Relaxed structures: GeSi2O6

A uniaxial stress strained GeSi2O6 along [100]. Positive strain is tensile. Indices refer to the conventional cell of the ordered crystal (C222). On the hexagonal axes of the simpler crystal in which Si and Ge aren't told apart, [100] is of the type <11-20>. The atoms and the rest of the lattice relaxed, so that the only stress is the imposed one.

GeSi2O6 (C222), -1.6% uniaxial strain along [100], relaxed in PBE (VASP):
{"group": "C222", "cell": {"a": 5.085, "b": 9.127, "c": 5.748}, "sites": [["Ge", "2c", 0, 0.5, 0.5], ["O", "4g", 0, 0.2164, 0], ["O", "8l", 0.2082, 0.3946, 0.6733], ["Si", "4k", 0.25, 0.25, 0.8345]]}

GeSi2O6 (C222), -0.8% uniaxial strain along [100], relaxed in PBE (VASP):
{"group": "C222", "cell": {"a": 5.126, "b": 9.115, "c": 5.723}, "sites": [["Ge", "2c", 0, 0.5, 0.5], ["O", "4g", 0, 0.2172, 0], ["O", "8l", 0.2078, 0.3948, 0.6735], ["Si", "4k", 0.25, 0.25, 0.8353]]}

GeSi2O6 (C222), +0.8% uniaxial strain along [100], relaxed in PBE (VASP):
{"group": "C222", "cell": {"a": 5.209, "b": 9.093, "c": 5.673}, "sites": [["Ge", "2c", 0, 0.5, 0.5], ["O", "4g", 0, 0.2183, 0], ["O", "8l", 0.2071, 0.3953, 0.674], ["Si", "4k", 0.25, 0.25, 0.8369]]}

GeSi2O6 (C222), +1.6% uniaxial strain along [100], relaxed in PBE (VASP):
{"group": "C222", "cell": {"a": 5.25, "b": 9.082, "c": 5.648}, "sites": [["Ge", "2c", 0, 0.5, 0.5], ["O", "4g", 0, 0.2188, 0], ["O", "8l", 0.2066, 0.3955, 0.6744], ["Si", "4k", 0.25, 0.25, 0.8378]]}

GeSi2O6 (C222), +1.6% uniaxial strain along [100], other dimensions held, relaxed in PBE (VASP):
{"group": "C222", "cell": {"a": 5.25, "b": 9.104, "c": 5.698}, "sites": [["Ge", "2c", 0, 0.5, 0.5], ["O", "4g", 0, 0.2188, 0], ["O", "8l", 0.2048, 0.3949, 0.6747], ["Si", "4k", 0.25, 0.25, 0.8379]]}
